Relaxed structures from a DFT study of Sb on Li's site in LiNbO3 (R3c)

They can include metastable forms and reference structures, such as a clean host or a free molecule. Learned potentials proposed many of the starting structures, and made any amorphous part.

A periodic cell (Li15Nb16O48Sb, charge +4), relaxed in HSE06:
80
Lattice="-5.1376 -8.8986 0 -10.2753 0 0 -5.1376 -2.9662 -9.2559" pbc="T T T"
Sb -5.134 -2.966 -9.146
Nb -17.793 -10.321 -8.578
Nb -12.981 -10.245 -8.575
Nb -15.457 -6.119 -8.573
Nb -10.273 -5.929 -8.512
O -9.371 -10.667 -7.79
O -14.817 -4.348 -7.792
O -6.626 -2.787 -7.789
O -12.21 -8.857 -7.656
O -9.249 -7.233 -7.659
O -11.918 -6.174 -7.663
O -6.777 -6.143 -7.662
O -9.658 -4.394 -7.657
O -11.836 -2.79 -7.658
O -14.487 -10.579 -7.628
O -17.323 -8.856 -7.626
O -14.425 -7.263 -7.625
Li -10.261 -8.888 -7.026
Li -12.836 -4.462 -7.031
Li -7.721 -4.445 -7.026
Li -15.409 -8.9 -6.805
Nb -12.834 -7.389 -6.189
Nb -7.73 -7.416 -6.189
Nb -10.262 -2.981 -6.189
Nb -5.138 -2.965 -6.098
O -16.03 -10.351 -5.35
O -13.849 -8.707 -5.352
O -8.733 -8.733 -5.356
O -13.476 -5.869 -5.351
O -10.94 -10.341 -5.327
O -16.365 -7.637 -5.344
O -11.197 -7.619 -5.303
O -8.35 -5.879 -5.31
O -11.28 -4.295 -5.312
O -6.119 -4.304 -5.321
O -8.624 -3.193 -5.346
O -13.763 -3.147 -5.32
Li -12.9 -10.374 -4.687
Li -17.946 -10.328 -4.684
Li -15.384 -5.983 -4.683
Li -10.273 -5.93 -4.722
Nb -15.408 -8.894 -3.912
Nb -10.324 -8.85 -3.922
Nb -7.717 -4.512 -3.925
Nb -12.776 -4.423 -3.926
O -6.776 -9.13 -3.051
O -11.9 -9.098 -2.998
O -14.788 -7.365 -3.045
O -9.637 -7.364 -3.002
O -11.834 -5.764 -3.001
O -6.722 -5.755 -2.99
O -9.35 -4.668 -3.002
O -4.193 -4.661 -3.026
O -12.201 -2.941 -2.995
O -7.068 -2.934 -3.027
O -9.259 -1.307 -3.045
O -4.144 -1.304 -3.025
Li -12.889 -7.449 -2.376
Li -7.649 -7.442 -2.378
Li -10.279 -2.903 -2.376
Li -5.133 -2.964 -2.329
Nb -10.276 -5.926 -1.695
Nb -5.027 -5.823 -1.687
Nb -7.671 -1.63 -1.688
Nb -2.713 -1.436 -1.687
O -13.64 -8.882 -0.733
O -8.338 -8.841 -0.723
O -6.037 -7.374 -0.731
O -11.282 -7.259 -0.727
O -13.768 -6.154 -0.712
O -8.627 -6.138 -0.718
O -10.919 -4.394 -0.724
O -5.751 -4.428 -0.714
O -8.724 -2.795 -0.721
O -3.572 -2.764 -0.719
O -6.1 -1.705 -0.709
O -11.149 -1.54 -0.73
Li -7.631 -4.398 -0.011
Li -2.647 -4.405 -0.011
Li -5.133 -0.083 -0.012

A periodic cell (Li15Nb16O48Sb, charge +3, net moment 1 μB), relaxed in HSE06:
80
Lattice="-5.1376 -8.8986 0 -10.2753 0 0 -5.1376 -2.9662 -9.2559" pbc="T T T"
Nb -17.804 -10.335 -8.571
Nb -12.963 -10.247 -8.568
Nb -15.464 -6.106 -8.569
Nb -10.274 -5.931 -8.507
O -9.356 -10.669 -7.808
O -14.829 -4.357 -7.807
O -6.63 -2.773 -7.807
O -9.261 -7.244 -7.651
O -11.921 -6.161 -7.655
O -14.497 -10.577 -7.634
O -17.315 -8.852 -7.628
O -12.217 -8.853 -7.633
O -14.425 -7.271 -7.627
O -6.779 -6.153 -7.64
O -9.647 -4.399 -7.649
O -11.831 -2.787 -7.638
Li -10.253 -8.911 -7.038
Li -12.855 -4.458 -7.047
Li -7.707 -4.432 -7.041
Li -15.409 -8.902 -6.818
Nb -12.839 -7.395 -6.185
Nb -7.721 -7.414 -6.186
Nb -10.265 -2.974 -6.188
Nb -5.136 -2.967 -6.148
O -10.922 -10.333 -5.37
O -8.721 -8.745 -5.358
O -13.495 -5.873 -5.353
O -6.132 -4.29 -5.359
O -13.766 -3.165 -5.358
O -16.031 -10.352 -5.328
O -13.847 -8.707 -5.327
O -16.367 -7.634 -5.318
O -11.203 -7.607 -5.299
O -8.356 -5.886 -5.31
O -11.271 -4.294 -5.31
O -8.617 -3.174 -5.348
Li -17.957 -10.356 -4.678
Li -12.865 -10.368 -4.683
Li -15.406 -5.955 -4.673
Li -10.271 -5.928 -4.715
Nb -15.409 -8.896 -3.883
Nb -10.296 -8.861 -3.932
Nb -7.723 -4.482 -3.931
Nb -12.797 -4.443 -3.931
O -11.889 -9.119 -3.038
O -6.767 -9.13 -3.007
O -14.793 -7.377 -2.998
O -9.625 -7.372 -3.005
O -11.847 -5.771 -3.003
O -6.711 -5.735 -3.027
O -9.35 -4.652 -3.008
O -4.208 -4.653 -3.041
O -12.224 -2.942 -3.03
O -7.053 -2.926 -3.041
O -9.267 -1.299 -2.999
O -4.147 -1.321 -3.04
Li -12.873 -7.466 -2.356
Li -7.641 -7.421 -2.356
Li -5.134 -2.966 -2.345
Li -10.299 -2.915 -2.35
Nb -10.272 -5.931 -1.68
Nb -5.061 -5.812 -1.666
Nb -7.642 -1.603 -1.667
Nb -2.707 -1.471 -1.665
O -13.43 -8.864 -0.735
O -8.333 -8.862 -0.715
O -11.254 -7.247 -0.71
O -6.156 -7.202 -0.731
O -13.79 -6.148 -0.703
O -8.646 -6.119 -0.703
O -10.919 -4.423 -0.708
O -5.771 -4.391 -0.718
O -8.709 -2.776 -0.71
O -3.594 -2.799 -0.721
O -11.242 -1.729 -0.727
O -6.059 -1.709 -0.713
Sb -15.411 -8.898 -0.014
Li -7.652 -4.395 -0.01
Li -2.638 -4.424 -0.009
Li -5.118 -0.065 -0.002

A periodic cell (Li15Nb16O48Sb, charge +2), relaxed in HSE06:
80
Lattice="-5.1376 -8.8986 0 -10.2753 0 0 -5.1376 -2.9662 -9.2559" pbc="T T T"
Li -12.802 -7.36 -9.249
Li -7.765 -7.41 -9.246
Li -10.242 -3.028 -9.248
Nb -17.807 -10.354 -8.55
Nb -12.945 -10.252 -8.549
Nb -15.468 -6.092 -8.547
Nb -10.27 -5.935 -8.495
O -9.327 -10.673 -7.801
O -14.838 -4.389 -7.792
O -6.646 -2.756 -7.801
O -14.505 -10.58 -7.626
O -17.307 -8.85 -7.62
O -12.217 -8.845 -7.611
O -14.418 -7.284 -7.62
O -9.264 -7.257 -7.639
O -11.923 -6.159 -7.644
O -6.785 -6.17 -7.617
O -9.635 -4.403 -7.639
O -11.818 -2.798 -7.615
Li -10.252 -8.918 -7.009
Li -12.864 -4.466 -7.016
Li -7.7 -4.436 -7.009
Li -15.406 -8.905 -6.827
Nb -12.839 -7.406 -6.181
Nb -7.712 -7.42 -6.182
Nb -10.267 -2.976 -6.183
Nb -5.133 -2.97 -6.199
O -10.903 -10.336 -5.396
O -8.71 -8.761 -5.354
O -13.504 -5.879 -5.351
O -6.144 -4.282 -5.387
O -13.77 -3.188 -5.384
O -16.027 -10.358 -5.305
O -13.845 -8.71 -5.306
O -16.365 -7.64 -5.294
O -11.2 -7.613 -5.307
O -8.354 -5.893 -5.317
O -11.267 -4.299 -5.315
O -8.611 -3.168 -5.346
Li -12.832 -10.366 -4.662
Li -10.268 -5.935 -4.677
Li -5.15 -5.935 -4.66
Li -12.826 -1.497 -4.658
Nb -15.406 -8.9 -3.856
Nb -10.273 -8.877 -3.936
Nb -12.811 -4.461 -3.936
Nb -7.721 -4.466 -3.934
O -11.884 -9.143 -3.07
O -6.695 -5.731 -3.06
O -4.213 -4.647 -3.054
O -12.238 -2.941 -3.063
O -7.038 -2.931 -3.053
O -4.149 -1.34 -3.052
O -6.759 -9.137 -2.972
O -14.792 -7.386 -2.962
O -9.617 -7.384 -3.017
O -11.851 -5.778 -3.014
O -9.346 -4.652 -3.019
O -9.265 -1.301 -2.968
Li -12.854 -7.477 -2.333
Li -7.645 -7.409 -2.334
Li -5.133 -2.97 -2.335
Li -10.307 -2.928 -2.328
Nb -10.269 -5.937 -1.663
Nb -5.09 -5.8 -1.641
Nb -7.612 -1.587 -1.641
Nb -2.703 -1.514 -1.638
O -13.231 -8.853 -0.739
O -8.314 -8.876 -0.704
O -11.222 -7.238 -0.692
O -6.256 -7.047 -0.729
O -13.802 -6.162 -0.693
O -8.667 -6.107 -0.688
O -10.918 -4.464 -0.689
O -5.784 -4.357 -0.714
O -8.708 -2.763 -0.699
O -3.617 -2.839 -0.715
O -11.328 -1.913 -0.726
O -6.015 -1.724 -0.709
Sb -15.41 -8.899 -0.116

A periodic cell (Li15Nb16O48Sb, charge +4), relaxed in DD-RSH-CAM:
80
Lattice="-5.1376 -8.8986 0 -10.2753 0 0 -5.1376 -2.9662 -9.2559" pbc="T T T"
Sb -5.134 -2.967 -9.142
Nb -17.799 -10.319 -8.58
Nb -12.981 -10.251 -8.576
Nb -15.451 -6.115 -8.574
Nb -10.273 -5.929 -8.514
O -9.366 -10.683 -7.798
O -14.834 -4.344 -7.8
O -6.614 -2.774 -7.797
O -12.232 -8.863 -7.658
O -9.241 -7.21 -7.657
O -11.902 -6.192 -7.661
O -6.76 -6.159 -7.663
O -9.682 -4.398 -7.655
O -11.83 -2.767 -7.66
O -14.468 -10.598 -7.625
O -17.349 -8.863 -7.623
O -14.418 -7.237 -7.622
Li -10.264 -8.883 -7.033
Li -12.83 -4.462 -7.038
Li -7.724 -4.451 -7.034
Li -15.409 -8.899 -6.809
Nb -12.834 -7.389 -6.189
Nb -7.729 -7.415 -6.189
Nb -10.262 -2.981 -6.189
Nb -5.138 -2.965 -6.098
O -16.011 -10.353 -5.351
O -13.856 -8.689 -5.353
O -8.74 -8.709 -5.351
O -10.919 -10.347 -5.322
O -16.376 -7.653 -5.345
O -11.211 -7.635 -5.299
O -13.452 -5.874 -5.345
O -8.328 -5.884 -5.305
O -11.288 -4.274 -5.307
O -6.125 -4.282 -5.316
O -13.778 -3.164 -5.316
O -8.64 -3.211 -5.341
Li -12.904 -10.375 -4.695
Li -17.945 -10.324 -4.692
Li -15.381 -5.986 -4.691
Li -10.273 -5.93 -4.732
Nb -15.409 -8.895 -3.915
Nb -10.326 -8.85 -3.917
Nb -7.716 -4.514 -3.92
Nb -12.775 -4.421 -3.921
O -6.763 -9.14 -3.051
O -11.89 -9.112 -2.995
O -14.804 -7.371 -3.046
O -9.663 -7.367 -2.997
O -11.823 -5.74 -2.996
O -6.714 -5.739 -2.988
O -9.335 -4.689 -2.997
O -4.179 -4.681 -3.019
O -12.219 -2.943 -2.993
O -7.093 -2.937 -3.019
O -9.255 -1.29 -3.047
O -4.134 -1.281 -3.018
Li -12.889 -7.45 -2.386
Li -7.647 -7.442 -2.388
Li -10.28 -2.901 -2.386
Li -5.133 -2.963 -2.334
Nb -10.276 -5.926 -1.69
Nb -5.023 -5.83 -1.686
Nb -7.679 -1.629 -1.687
Nb -2.709 -1.43 -1.686
O -13.648 -8.892 -0.725
O -8.323 -8.842 -0.725
O -6.025 -7.376 -0.723
O -11.295 -7.237 -0.722
O -13.777 -6.167 -0.716
O -8.639 -6.16 -0.714
O -10.895 -4.395 -0.719
O -5.728 -4.437 -0.713
O -8.73 -2.782 -0.724
O -3.575 -2.739 -0.717
O -6.119 -1.721 -0.708
O -11.153 -1.528 -0.723
Li -7.624 -4.399 -0.018
Li -2.649 -4.399 -0.018
Li -5.138 -0.087 -0.02

A periodic cell (Li15Nb16O48Sb, charge +3, net moment 1 μB), relaxed in DD-RSH-CAM:
80
Lattice="-5.1376 -8.8986 0 -10.2753 0 0 -5.1376 -2.9662 -9.2559" pbc="T T T"
Nb -17.804 -10.338 -8.575
Nb -12.961 -10.246 -8.572
Nb -15.466 -6.102 -8.572
Nb -10.273 -5.93 -8.505
O -9.348 -10.687 -7.817
O -14.849 -4.355 -7.816
O -6.619 -2.755 -7.817
O -11.906 -6.179 -7.651
O -14.474 -10.598 -7.628
O -17.346 -8.861 -7.622
O -12.241 -8.852 -7.635
O -14.417 -7.24 -7.621
O -9.251 -7.221 -7.647
O -6.767 -6.174 -7.64
O -9.669 -4.401 -7.646
O -11.818 -2.767 -7.638
Li -12.848 -4.459 -7.051
Li -10.256 -8.903 -7.041
Li -7.712 -4.438 -7.045
Li -15.409 -8.9 -6.818
Nb -12.84 -7.394 -6.185
Nb -7.721 -7.415 -6.185
Nb -10.264 -2.974 -6.187
Nb -5.136 -2.966 -6.157
O -10.901 -10.341 -5.367
O -8.73 -8.722 -5.351
O -6.138 -4.268 -5.358
O -13.783 -3.181 -5.357
O -16.01 -10.354 -5.329
O -13.856 -8.688 -5.329
O -16.379 -7.651 -5.319
O -11.215 -7.627 -5.3
O -13.47 -5.877 -5.345
O -8.334 -5.889 -5.31
O -11.28 -4.273 -5.31
O -8.634 -3.193 -5.342
Li -17.955 -10.354 -4.683
Li -12.868 -10.368 -4.687
Li -15.404 -5.957 -4.678
Li -10.272 -5.929 -4.729
Nb -15.408 -8.895 -3.882
Nb -10.3 -8.863 -3.93
Nb -7.719 -4.485 -3.93
Nb -12.797 -4.439 -3.93
O -11.879 -9.135 -3.035
O -6.755 -9.143 -3.009
O -14.81 -7.379 -3.001
O -9.653 -7.374 -3.004
O -11.835 -5.746 -3.002
O -6.702 -5.719 -3.026
O -9.334 -4.676 -3.006
O -4.194 -4.67 -3.037
O -12.243 -2.943 -3.028
O -7.076 -2.931 -3.037
O -9.26 -1.282 -3.003
O -4.138 -1.3 -3.036
Li -12.877 -7.469 -2.363
Li -7.637 -7.422 -2.363
Li -10.3 -2.909 -2.358
Li -5.134 -2.965 -2.348
Nb -10.273 -5.93 -1.684
Nb -5.057 -5.815 -1.662
Nb -7.648 -1.605 -1.662
Nb -2.706 -1.467 -1.661
O -13.417 -8.876 -0.723
O -8.318 -8.861 -0.719
O -11.268 -7.225 -0.709
O -6.152 -7.185 -0.72
O -13.796 -6.162 -0.708
O -8.659 -6.141 -0.702
O -10.895 -4.422 -0.707
O -5.746 -4.396 -0.713
O -8.717 -2.765 -0.715
O -3.601 -2.776 -0.716
O -11.258 -1.734 -0.716
O -6.075 -1.727 -0.708
Sb -15.41 -8.898 -0.003
Li -7.645 -4.391 -0.014
Li -2.645 -4.42 -0.013
Li -5.118 -0.072 -0.007

A periodic cell (Li15Nb16O48Sb, charge +2), relaxed in DD-RSH-CAM:
80
Lattice="-5.1376 -8.8986 0 -10.2753 0 0 -5.1376 -2.9662 -9.2559" pbc="T T T"
Li -7.773 -7.405 -9.254
Nb -17.808 -10.359 -8.566
Nb -12.942 -10.25 -8.563
Nb -15.471 -6.089 -8.562
Nb -10.271 -5.936 -8.498
O -9.322 -10.697 -7.81
O -14.862 -4.382 -7.801
O -6.627 -2.738 -7.809
O -14.48 -10.597 -7.629
O -17.335 -8.863 -7.623
O -12.243 -8.849 -7.612
O -14.415 -7.254 -7.623
O -9.256 -7.236 -7.637
O -11.908 -6.175 -7.642
O -6.768 -6.19 -7.616
O -9.657 -4.408 -7.637
O -11.809 -2.774 -7.615
Li -10.256 -8.911 -7.011
Li -12.857 -4.466 -7.019
Li -7.705 -4.443 -7.012
Li -15.407 -8.904 -6.833
Nb -12.841 -7.407 -6.183
Nb -7.711 -7.422 -6.183
Nb -10.265 -2.974 -6.184
Nb -5.133 -2.971 -6.193
O -10.884 -10.342 -5.392
O -6.149 -4.263 -5.384
O -13.784 -3.202 -5.381
O -16.006 -10.361 -5.309
O -13.853 -8.691 -5.309
O -8.72 -8.739 -5.348
O -16.378 -7.657 -5.299
O -11.215 -7.63 -5.304
O -13.479 -5.882 -5.345
O -8.332 -5.899 -5.312
O -11.274 -4.277 -5.311
O -8.626 -3.189 -5.34
Li -12.835 -10.366 -4.665
Li -15.424 -5.938 -4.663
Li -10.268 -5.934 -4.689
Li -12.823 -1.494 -4.661
Nb -15.406 -8.901 -3.86
Nb -10.272 -8.879 -3.93
Nb -12.815 -4.461 -3.929
Nb -7.719 -4.464 -3.929
O -11.871 -9.158 -3.068
O -6.688 -5.713 -3.058
O -12.258 -2.944 -3.061
O -6.746 -9.152 -2.979
O -14.812 -7.389 -2.971
O -9.641 -7.386 -3.011
O -11.84 -5.757 -3.009
O -9.332 -4.672 -3.014
O -4.202 -4.667 -3.043
O -7.062 -2.932 -3.042
O -9.257 -1.282 -2.975
O -4.137 -1.318 -3.041
Li -12.862 -7.481 -2.337
Li -7.638 -7.414 -2.337
Li -5.133 -2.969 -2.337
Li -10.307 -2.918 -2.333
Nb -10.27 -5.934 -1.661
Nb -5.095 -5.813 -1.636
Nb -7.619 -1.574 -1.636
Nb -2.687 -1.514 -1.634
O -13.223 -8.859 -0.733
O -8.295 -8.884 -0.707
O -11.237 -7.216 -0.69
O -6.255 -7.039 -0.723
O -13.817 -6.175 -0.696
O -8.678 -6.13 -0.686
O -10.893 -4.461 -0.687
O -5.757 -4.364 -0.712
O -3.624 -2.813 -0.713
O -8.711 -2.743 -0.702
O -11.336 -1.917 -0.721
O -6.034 -1.743 -0.707
Sb -15.41 -8.897 -0.083
Li -7.657 -4.39 -0.001
Li -5.104 -0.069 0
